Crystal record: KCdSbBrCl5 (P1)

This crystal was derived from KCdSbCl6 (P312) by replacing 16.7% of the Cl by Br in an ordered pattern.

Our DFT code relaxed the cell in r2SCAN, with our DFT code's soft PAW datasets, plane waves to 500 eV, Gaussian smearing of 0.02 eV. That geometry also served for the hybrid HSE06 (VASP).

Computing times, on virtual CPUs of a shared AMD EPYC server
Method | k-points | One run
r2SCAN (our DFT code) | 4×4×4 | 2.3 min on 1 CPU
LAK (VASP) | 4×4×4 | not given
SCAN+rVV10 (VASP) | 4×4×4 | not given
RS-DDH (VASP) | 3×3×2 | not given
HSE06 (VASP) | 3×3×2 | not given
One run is the wall time to compute the 9-atom cell from scratch, at fixed geometry with those k-points, plus any analysis of its bands, orbitals and charges, which differs between methods. One run of RS-DDH (VASP) leaves out the run for its permittivity.

Spin-orbit coupling is left out of the properties listed below, though the crystal holds Sb. The formation energy's elemental references include the Br2 molecule.

Band gap (eV): r2SCAN gives 3.64, HSE06 gives 4.18
Formation energy (eV/atom): r2SCAN gives −1.381
Volume per atom (Å³): r2SCAN gives 31.74
Mean static permittivity: r2SCAN gives 12.2

In r2SCAN the gap is nearly direct; the valence edge is mainly Cl p, Sb s and Br p; the conduction edge is mainly Sb p. The hybrid RS-DDH in the program VASP disagrees on the band gap, giving 5.26 eV. Local-orbital LDA in the program CP2K has no result, as its relaxation didn't settle in 14 steps.

At 0 K, r2SCAN finds no imaginary vibration at the zone centre.

The crystal is triclinic (P1). Its primitive cell in JSON:
{"lattice_angstrom": [[-3.5252, 5.9948, -0.0795], [-3.4361, -5.9432, 0.1627], [-0.0838, -0.1403, 6.8794]], "species": ["Br", "Cl", "Cl", "Cl", "Cl", "Cl", "K", "Cd", "Sb"], "fractional": [[0.0066, 0.3752, 0.2604], [0.6362, 0.6534, 0.2885], [0.362, 0.0135, 0.2882], [0.6223, 0.9862, 0.7261], [0.3731, 0.3664, 0.7259], [0.0032, 0.6228, 0.7197], [0.999, 0.9783, 0.9863], [0.3326, 0.6691, 0.5027], [0.665, 0.3351, 0.5023]]}